Relaxed structures: Nb5Ir4Pd

Films of Nb5Ir4Pd with (110) faces were cut to different thicknesses. Each has the bulk's composition, and bare surfaces. The in-plane lattice was held at the bulk's, and all atoms relaxed.

The (110) surface of Nb5Ir4Pd (P4/mmm), 4.0 Å film, relaxed in r2SCAN:
20
Lattice="19.6244 0 0 0 4.0277 0 0 0 14.9993" pbc="T T F"
Nb 3.765 2.014 6.251
Nb 15.86 2.014 6.251
Ir 2.147 0 6.62
Ir 5.391 0 6.624
Ir 14.234 0 6.624
Ir 17.477 0 6.62
Nb 0 2.014 6.582
Nb 7.47 2.014 6.622
Nb 12.155 2.014 6.622
Pd 9.812 0 6.681
Pd 9.812 2.014 8.319
Nb 0 0 8.418
Nb 7.47 0 8.377
Nb 12.155 0 8.377
Ir 2.147 2.014 8.38
Ir 5.391 2.014 8.375
Ir 14.234 2.014 8.375
Ir 17.477 2.014 8.38
Nb 3.765 0 8.749
Nb 15.86 0 8.749

The (110) surface of Nb5Ir4Pd (P4/mmm), 4.0 Å film, relaxed in PBEsol:
20
Lattice="19.5384 0 0 0 3.9987 0 0 0 14.9993" pbc="T T F"
Nb 3.768 1.999 6.273
Nb 15.77 1.999 6.273
Ir 2.125 0 6.629
Ir 5.41 0 6.631
Ir 14.128 0 6.631
Ir 17.413 0 6.629
Nb 0 1.999 6.583
Nb 7.487 1.999 6.627
Nb 12.051 1.999 6.627
Pd 9.769 0 6.681
Pd 9.769 1.999 8.319
Nb 0 0 8.416
Nb 7.487 0 8.373
Nb 12.051 0 8.373
Ir 2.125 1.999 8.37
Ir 5.41 1.999 8.368
Ir 14.128 1.999 8.368
Ir 17.413 1.999 8.37
Nb 3.768 0 8.727
Nb 15.77 0 8.727

The (110) surface of Nb5Ir4Pd (P4/mmm), 6.0 Å film, relaxed in r2SCAN:
30
Lattice="19.6244 0 0 0 4.0277 0 0 0 16.9987" pbc="T T F"
Nb 0 2.014 6.406
Nb 3.615 2.014 6.358
Nb 16.01 2.014 6.358
Nb 7.343 2.014 6.464
Nb 12.281 2.014 6.464
Ir 1.932 0 6.57
Ir 5.772 0 6.618
Pd 9.812 0 6.621
Ir 13.852 0 6.618
Ir 17.693 0 6.57
Nb 0 0 8.499
Nb 3.849 0 8.499
Nb 7.799 0 8.499
Nb 11.825 0 8.499
Nb 15.775 0 8.499
Ir 1.972 2.014 8.499
Ir 5.824 2.014 8.499
Pd 9.812 2.014 8.499
Ir 13.801 2.014 8.499
Ir 17.652 2.014 8.499
Ir 1.932 0 10.428
Ir 5.772 0 10.381
Pd 9.812 0 10.378
Ir 13.852 0 10.381
Ir 17.693 0 10.428
Nb 7.343 2.014 10.534
Nb 12.281 2.014 10.534
Nb 0 2.014 10.593
Nb 3.615 2.014 10.641
Nb 16.01 2.014 10.641

The (110) surface of Nb5Ir4Pd (P4/mmm), 6.0 Å film, relaxed in PBEsol:
30
Lattice="19.5384 0 0 0 3.9987 0 0 0 16.9987" pbc="T T F"
Nb 0 1.999 6.465
Nb 3.751 1.999 6.451
Nb 7.411 1.999 6.503
Nb 12.127 1.999 6.503
Nb 15.787 1.999 6.451
Ir 1.91 0 6.58
Ir 5.769 0 6.629
Pd 9.769 0 6.613
Ir 13.769 0 6.629
Ir 17.628 0 6.58
Nb 0 0 8.499
Nb 3.82 0 8.499
Nb 7.785 0 8.499
Nb 11.754 0 8.499
Nb 15.718 0 8.499
Ir 1.928 1.999 8.499
Ir 5.803 1.999 8.499
Pd 9.769 1.999 8.499
Ir 13.735 1.999 8.499
Ir 17.61 1.999 8.499
Ir 1.91 0 10.418
Ir 5.769 0 10.37
Pd 9.769 0 10.386
Ir 13.769 0 10.37
Ir 17.628 0 10.418
Nb 0 1.999 10.534
Nb 3.751 1.999 10.548
Nb 7.411 1.999 10.495
Nb 12.127 1.999 10.495
Nb 15.787 1.999 10.548

The (110) surface of Nb5Ir4Pd (P4/mmm), 8.0 Å film, relaxed in r2SCAN:
40
Lattice="19.6244 0 0 0 4.0277 0 0 0 18.998" pbc="T T F"
Nb 0 2.014 6.38
Nb 3.686 2.014 6.386
Nb 7.249 2.014 6.369
Nb 12.376 2.014 6.369
Nb 15.939 2.014 6.386
Ir 1.924 0 6.576
Ir 5.756 0 6.607
Pd 9.812 0 6.576
Ir 13.868 0 6.607
Ir 17.7 0 6.576
Pd 9.812 2.014 8.432
Nb 0 0 8.485
Nb 3.865 0 8.514
Nb 7.816 0 8.476
Nb 11.809 0 8.476
Nb 15.759 0 8.514
Ir 1.933 2.014 8.504
Ir 5.893 2.014 8.546
Ir 13.731 2.014 8.546
Ir 17.691 2.014 8.504
Ir 1.933 0 10.494
Ir 5.893 0 10.452
Ir 13.731 0 10.452
Ir 17.691 0 10.494
Nb 0 2.014 10.513
Nb 3.865 2.014 10.484
Nb 7.816 2.014 10.522
Nb 11.809 2.014 10.522
Nb 15.759 2.014 10.484
Pd 9.812 0 10.566
Ir 1.924 2.014 12.422
Ir 5.756 2.014 12.391
Pd 9.812 2.014 12.422
Ir 13.868 2.014 12.391
Ir 17.7 2.014 12.422
Nb 0 0 12.618
Nb 3.686 0 12.612
Nb 7.249 0 12.629
Nb 12.376 0 12.629
Nb 15.939 0 12.612

The (110) surface of Nb5Ir4Pd (P4/mmm), 8.0 Å film, relaxed in PBEsol:
40
Lattice="19.5384 0 0 0 3.9987 0 0 0 18.998" pbc="T T F"
Nb 7.334 1.999 6.429
Nb 12.205 1.999 6.429
Nb 0 1.999 6.474
Nb 3.756 1.999 6.463
Nb 15.783 1.999 6.463
Ir 1.945 0 6.596
Ir 5.786 0 6.625
Pd 9.769 0 6.578
Ir 13.752 0 6.625
Ir 17.593 0 6.596
Pd 9.769 1.999 8.425
Nb 0 0 8.499
Nb 3.871 0 8.525
Nb 7.802 0 8.486
Nb 11.736 0 8.486
Nb 15.667 0 8.525
Ir 1.932 1.999 8.512
Ir 5.874 1.999 8.549
Ir 13.665 1.999 8.549
Ir 17.606 1.999 8.512
Ir 5.874 0 10.449
Ir 13.665 0 10.449
Ir 1.932 0 10.486
Ir 17.606 0 10.486
Nb 0 1.999 10.499
Nb 3.871 1.999 10.473
Nb 7.802 1.999 10.512
Nb 11.736 1.999 10.512
Nb 15.667 1.999 10.473
Pd 9.769 0 10.573
Ir 1.945 1.999 12.402
Ir 5.786 1.999 12.373
Pd 9.769 1.999 12.42
Ir 13.752 1.999 12.373
Ir 17.593 1.999 12.402
Nb 0 0 12.524
Nb 3.756 0 12.535
Nb 15.783 0 12.535
Nb 7.334 0 12.569
Nb 12.205 0 12.569
